Relaxed structures: SnSi3O8

In SnSi3O8, a fraction x of the Si atoms was replaced by Ge. Every composition used one cell of 12 atoms with 3 of these sites, and the atoms and the lattice relaxed.

SnSi2GeO8 (Pm), relaxed in PBE:
{"group": "Pm", "cell": {"a": 4.409, "b": 2.887, "c": 8.983, "beta": 90.11}, "sites": [["Ge", "1b", 0.5002, 0.5, 0.7307], ["O", "1a", 0.3012, 0, 0.3568], ["O", "1a", 0.3103, 0, 0.827], ["O", "1a", 0.6792, 0, 0.1799], ["O", "1a", 0.7083, 0, 0.6357], ["O", "1b", 0.1799, 0.5, 0.5826], ["O", "1b", 0.2292, 0.5, 0.1182], ["O", "1b", 0.7848, 0.5, 0.8965], ["O", "1b", 0.8039, 0.5, 0.4039], ["Si", "1a", 0.9996, 0, 0.4931], ["Si", "1b", 0.501, 0.5, 0.2678], ["Sn", "1a", 0.0024, 0, 0.0079]]}

SnGe3O8 (P2/m), relaxed in PBE:
{"group": "P2/m", "cell": {"a": 4.559, "b": 2.996, "c": 9.16, "beta": 90.35}, "sites": [["Ge", "1c", 0, 0, 0.5], ["Ge", "2n", 0.4994, 0.5, 0.2612], ["O", "2m", 0.3048, 0, 0.3541], ["O", "2m", 0.3165, 0, 0.8324], ["O", "2n", 0.191, 0.5, 0.594], ["O", "2n", 0.2115, 0.5, 0.1064], ["Sn", "1a", 0, 0, 0]]}
